Relaxed structures: SiO2

In SiO2, every O atom was replaced by S or Se. Each began in the structure of SiO2, and the atoms and the lattice relaxed within its symmetry.

SiO2 (P1), relaxed in PBEsol (Quantum ESPRESSO):
12
Lattice="4.9222 0.0187 -0.3074 -1.5462 6.9357 0.2261 -1.1602 -3.5456 6.0455" pbc="T T T"
Si 4.721 0.069 -0.207
O 1.932 5.961 0.07
O 4.241 1.477 0.435
O 0.196 3.966 0.523
O 1.093 -0.472 0.931
Si 0.772 5.405 1.058
Si -0.309 2.795 1.56
O 3.317 3.348 2.047
O 1.417 5.125 2.54
O 0.886 2.527 2.643
Si 2.025 3.657 2.959
O 2.444 3.659 4.515

SiO2 (P1), relaxed in TM (VASP):
12
Lattice="4.9015 0.0097 -0.3138 -1.5531 6.9163 0.2199 -1.1577 -3.5388 6.0297" pbc="T T T"
Si 4.703 0.056 -0.213
O 1.915 5.918 0.041
O 4.195 1.45 0.436
O 0.192 3.94 0.502
O 1.092 -0.472 0.939
Si 0.759 5.382 1.043
Si -0.322 2.783 1.55
O 3.289 3.357 2.016
O 1.394 5.116 2.533
O 0.87 2.512 2.64
Si 2.008 3.648 2.946
O 2.443 3.646 4.496

SiS2 (C2), relaxed in PBEsol (Quantum ESPRESSO):
{"group": "C2", "cell": {"a": 8.449, "b": 14.853, "c": 5.717, "beta": 114.36}, "sites": [["S", "2a", 0, 0.272, 0], ["S", "2b", 0, 0.4302, 0.5], ["S", "4c", 0.1466, 0.0679, 0.3354], ["S", "4c", 0.1728, 0.9168, 0.8857], ["S", "4c", 0.2327, 0.2223, 0.709], ["Si", "2a", 0, 0.9916, 0], ["Si", "2b", 0, 0.1453, 0.5], ["Si", "4c", 0.1346, 0.3413, 0.8135]]}

SiS2 (C2), relaxed in r2SCAN (VASP):
{"group": "C2", "cell": {"a": 8.507, "b": 14.908, "c": 5.76, "beta": 114.34}, "sites": [["S", "2a", 0, 0.4567, 0], ["S", "2b", 0, 0.3036, 0.5], ["S", "4c", 0.1425, 0.0964, 0.8326], ["S", "4c", 0.173, 0.9451, 0.3923], ["S", "4c", 0.2296, 0.2505, 0.2107], ["Si", "2a", 0, 0.1734, 0], ["Si", "2b", 0, 0.0204, 0.5], ["Si", "4c", 0.1346, 0.3699, 0.3131]]}

SiS2 (C2), relaxed in TM (VASP):
{"group": "C2", "cell": {"a": 8.248, "b": 14.971, "c": 5.646, "beta": 114.15}, "sites": [["S", "2a", 0, 0.4564, 0], ["S", "2b", 0, 0.2985, 0.5], ["S", "4c", 0.1495, 0.0977, 0.8343], ["S", "4c", 0.1724, 0.9452, 0.3795], ["S", "4c", 0.2392, 0.2518, 0.2066], ["Si", "2a", 0, 0.1754, 0], ["Si", "2b", 0, 0.0208, 0.5], ["Si", "4c", 0.1377, 0.3686, 0.3151]]}

SiS2 (C2), relaxed in HSE06 (VASP):
{"group": "C2", "cell": {"a": 8.546, "b": 14.849, "c": 5.768, "beta": 114.29}, "sites": [["S", "2a", 0, 0.4572, 0], ["S", "2b", 0, 0.3042, 0.5], ["S", "4c", 0.141, 0.0961, 0.8323], ["S", "4c", 0.1735, 0.9449, 0.3953], ["S", "4c", 0.2275, 0.2503, 0.2101], ["Si", "2a", 0, 0.1732, 0], ["Si", "2b", 0, 0.0201, 0.5], ["Si", "4c", 0.1334, 0.3701, 0.3117]]}

SiSe2 (C2), relaxed in PBEsol (Quantum ESPRESSO):
{"group": "C2", "cell": {"a": 8.852, "b": 15.801, "c": 6.028, "beta": 114.63}, "sites": [["Se", "2a", 0, 0.2674, 0], ["Se", "2b", 0, 0.4319, 0.5], ["Se", "4c", 0.1546, 0.0684, 0.3398], ["Se", "4c", 0.1718, 0.9176, 0.8729], ["Se", "4c", 0.2402, 0.2222, 0.7136], ["Si", "2a", 0, 0.9914, 0], ["Si", "2b", 0, 0.146, 0.5], ["Si", "4c", 0.1357, 0.3412, 0.8163]]}

SiSe2 (C2), relaxed in r2SCAN (VASP):
{"group": "C2", "cell": {"a": 8.959, "b": 15.863, "c": 6.098, "beta": 114.44}, "sites": [["Se", "2a", 0, 0.2711, 0], ["Se", "2b", 0, 0.4301, 0.5], ["Se", "4c", 0.1492, 0.0682, 0.336], ["Se", "4c", 0.173, 0.9173, 0.8825], ["Se", "4c", 0.2356, 0.2218, 0.7139], ["Si", "2a", 0, 0.9917, 0], ["Si", "2b", 0, 0.1454, 0.5], ["Si", "4c", 0.1349, 0.3414, 0.8144]]}

SiSe2 (C2), relaxed in TM (VASP):
{"group": "C2", "cell": {"a": 8.565, "b": 15.989, "c": 5.948, "beta": 114.22}, "sites": [["Se", "2a", 0, 0.4571, 0], ["Se", "2b", 0, 0.2936, 0.5], ["Se", "4c", 0.1583, 0.0988, 0.8377], ["Se", "4c", 0.1725, 0.946, 0.367], ["Se", "4c", 0.2492, 0.252, 0.2094], ["Si", "2a", 0, 0.1767, 0], ["Si", "2b", 0, 0.021, 0.5], ["Si", "4c", 0.1396, 0.3679, 0.3175]]}

SiSe2 (C2), relaxed in HSE06 (VASP):
{"group": "C2", "cell": {"a": 9.027, "b": 15.773, "c": 6.11, "beta": 114.4}, "sites": [["Se", "2a", 0, 0.4594, 0], ["Se", "2b", 0, 0.3004, 0.5], ["Se", "4c", 0.1471, 0.0963, 0.8357], ["Se", "4c", 0.1735, 0.9456, 0.3862], ["Se", "4c", 0.2325, 0.2501, 0.2136], ["Si", "2a", 0, 0.1736, 0], ["Si", "2b", 0, 0.0199, 0.5], ["Si", "4c", 0.1333, 0.3703, 0.3127]]}
